Relaxed structures: Ba2SrTi3O9

Biaxial strain was applied to Ba2SrTi3O9 in the (001) plane. Positive strain is tensile. The atoms and the rest of the lattice relaxed, so that the only stress is the imposed one.

Ba2SrTi3O9 (Cmmm), -2% biaxial strain in the (001) plane, relaxed in PBEsol (VASP):
{"group": "Cmmm", "cell": {"a": 5.474, "b": 16.403, "c": 4.002}, "sites": [["Ba", "4j", 0, 0.1667, 0.5], ["O", "2d", 0, 0, 0.5], ["O", "4e", 0.25, 0.25, 0], ["O", "4j", 0, 0.3367, 0.5], ["O", "8p", 0.2471, 0.4181, 0], ["Sr", "2c", 0, 0.5, 0.5], ["Ti", "2a", 0, 0, 0], ["Ti", "4i", 0, 0.3348, 0]]}

Ba2SrTi3O9 (Cmmm), -1% biaxial strain in the (001) plane, relaxed in PBEsol (VASP):
{"group": "Cmmm", "cell": {"a": 5.529, "b": 16.571, "c": 3.973}, "sites": [["Ba", "4j", 0, 0.1667, 0.5], ["O", "2d", 0, 0, 0.5], ["O", "4e", 0.25, 0.25, 0], ["O", "4j", 0, 0.3365, 0.5], ["O", "8p", 0.2469, 0.4182, 0], ["Sr", "2c", 0, 0.5, 0.5], ["Ti", "2a", 0, 0, 0], ["Ti", "4i", 0, 0.3348, 0]]}

Ba2SrTi3O9 (Cmmm), +2% biaxial strain in the (001) plane, relaxed in PBEsol (VASP):
{"group": "Cmmm", "cell": {"a": 5.697, "b": 17.073, "c": 3.897}, "sites": [["Ba", "4j", 0, 0.1669, 0.5], ["O", "2d", 0, 0, 0.5], ["O", "4e", 0.25, 0.25, 0], ["O", "4j", 0, 0.3359, 0.5], ["O", "8p", 0.2464, 0.4183, 0], ["Sr", "2c", 0, 0.5, 0.5], ["Ti", "2a", 0, 0, 0], ["Ti", "4i", 0, 0.3351, 0]]}

Ba2SrTi3O9 (Cmmm), +2% biaxial strain in the (001) plane, other dimensions held, relaxed in PBEsol (VASP):
{"group": "Cmmm", "cell": {"a": 5.697, "b": 17.073, "c": 3.946}, "sites": [["Ba", "4j", 0, 0.167, 0.5], ["O", "2d", 0, 0, 0.5], ["O", "4e", 0.25, 0.25, 0], ["O", "4j", 0, 0.336, 0.5], ["O", "8p", 0.2467, 0.4182, 0], ["Sr", "2c", 0, 0.5, 0.5], ["Ti", "2a", 0, 0, 0], ["Ti", "4i", 0, 0.3351, 0]]}
